Relaxed structures: ZrTiSn

In ZrTiSn, a fraction x of the Zr atoms was replaced by Hf. Every composition used one cell of 9 atoms with 3 of these sites, and the atoms and the lattice relaxed.

ZrTiSn (P-62m), relaxed in PBEsol (our DFT code):
{"group": "P-62m", "cell": {"a": 7.43, "c": 3.82}, "sites": [["Sn", "1a", 0, 0, 0], ["Sn", "2d", "1/3", "2/3", 0.5], ["Ti", "3g", 0, 0.2566, 0.5], ["Zr", "3f", 0, 0.5977, 0]]}

ZrTiSn (P-62m), relaxed in MS-B86bl (VASP):
{"group": "P-62m", "cell": {"a": 7.47, "c": 3.883}, "sites": [["Sn", "1a", 0, 0, 0], ["Sn", "2d", "1/3", "2/3", 0.5], ["Ti", "3g", 0, 0.2553, 0.5], ["Zr", "3f", 0, 0.5967, 0]]}

ZrTiSn (P-62m), relaxed in r2SCAN+SOC (our DFT code):
{"group": "P-62m", "cell": {"a": 7.472, "c": 3.884}, "sites": [["Sn", "1a", 0, 0, 0], ["Sn", "2d", "1/3", "2/3", 0.5], ["Ti", "3g", 0, 0.2545, 0.5], ["Zr", "3f", 0, 0.5967, 0]]}

HfZr2Ti3Sn3 (Amm2), relaxed in PBEsol (our DFT code):
{"group": "Amm2", "cell": {"a": 3.804, "b": 12.837, "c": 7.433}, "sites": [["Hf", "2a", 0, 0, 0.4006], ["Sn", "2a", 0, 0, 0.0002], ["Sn", "4e", 0.5, 0.1662, 0.4999], ["Ti", "2b", 0.5, 0, 0.7431], ["Ti", "4e", 0.5, 0.1284, 0.1295], ["Zr", "4d", 0, 0.2011, 0.7986]]}

HfZr2Ti3Sn3 (Amm2), relaxed in MS-B86bl (VASP):
{"group": "Amm2", "cell": {"a": 3.843, "b": 12.919, "c": 7.486}, "sites": [["Hf", "2a", 0, 0, 0.4008], ["Sn", "2a", 0, 0, 0.0005], ["Sn", "4e", 0.5, 0.1658, 0.4998], ["Ti", "2b", 0.5, 0, 0.7432], ["Ti", "4e", 0.5, 0.1284, 0.1297], ["Zr", "4d", 0, 0.2014, 0.7983]]}

HfZr2Ti3Sn3 (Amm2), relaxed in r2SCAN+SOC (our DFT code):
{"group": "Amm2", "cell": {"a": 3.866, "b": 12.899, "c": 7.471}, "sites": [["Hf", "2a", 0, 0, 0.4016], ["Sn", "2a", 0, 0, 0.0005], ["Sn", "4e", 0.5, 0.166, 0.4998], ["Ti", "2b", 0.5, 0, 0.7455], ["Ti", "4e", 0.5, 0.1273, 0.1285], ["Zr", "4d", 0, 0.2017, 0.798]]}

Hf2ZrTi3Sn3 (Amm2), relaxed in PBEsol (our DFT code):
{"group": "Amm2", "cell": {"a": 3.791, "b": 12.857, "c": 7.401}, "sites": [["Hf", "4d", 0, 0.2004, 0.2001], ["Sn", "2a", 0, 0, 0.0001], ["Sn", "4e", 0.5, 0.1671, 0.4999], ["Ti", "2b", 0.5, 0, 0.2578], ["Ti", "4e", 0.5, 0.129, 0.8723], ["Zr", "2a", 0, 0, 0.5975]]}

Hf2ZrTi3Sn3 (Amm2), relaxed in MS-B86bl (VASP):
{"group": "Amm2", "cell": {"a": 3.81, "b": 12.963, "c": 7.456}, "sites": [["Hf", "4d", 0, 0.2004, 0.7999], ["Sn", "2a", 0, 0, 0.9997], ["Sn", "4e", 0.5, 0.1674, 0.5002], ["Ti", "2b", 0.5, 0, 0.7411], ["Ti", "4e", 0.5, 0.1296, 0.1281], ["Zr", "2a", 0, 0, 0.4027]]}

Hf2ZrTi3Sn3 (Amm2), relaxed in r2SCAN+SOC (our DFT code):
{"group": "Amm2", "cell": {"a": 3.848, "b": 12.919, "c": 7.435}, "sites": [["Hf", "4d", 0, 0.201, 0.7993], ["Sn", "2a", 0, 0, 0.9996], ["Sn", "4e", 0.5, 0.1673, 0.5002], ["Ti", "2b", 0.5, 0, 0.7441], ["Ti", "4e", 0.5, 0.1279, 0.1268], ["Zr", "2a", 0, 0, 0.4037]]}

HfTiSn (P-62m), relaxed in PBEsol (our DFT code):
{"group": "P-62m", "cell": {"a": 7.403, "c": 3.776}, "sites": [["Hf", "3f", 0, 0.5992, 0], ["Sn", "1a", 0, 0, 0], ["Sn", "2d", "1/3", "2/3", 0.5], ["Ti", "3g", 0, 0.2579, 0.5]]}

HfTiSn (P-62m), relaxed in MS-B86bl (VASP):
{"group": "P-62m", "cell": {"a": 7.463, "c": 3.784}, "sites": [["Hf", "3f", 0, 0.5994, 0], ["Sn", "1a", 0, 0, 0], ["Sn", "2d", "1/3", "2/3", 0.5], ["Ti", "3g", 0, 0.2595, 0.5]]}

HfTiSn (P-62m), relaxed in r2SCAN+SOC (our DFT code):
{"group": "P-62m", "cell": {"a": 7.435, "c": 3.83}, "sites": [["Hf", "3f", 0, 0.5979, 0], ["Sn", "1a", 0, 0, 0], ["Sn", "2d", "1/3", "2/3", 0.5], ["Ti", "3g", 0, 0.256, 0.5]]}
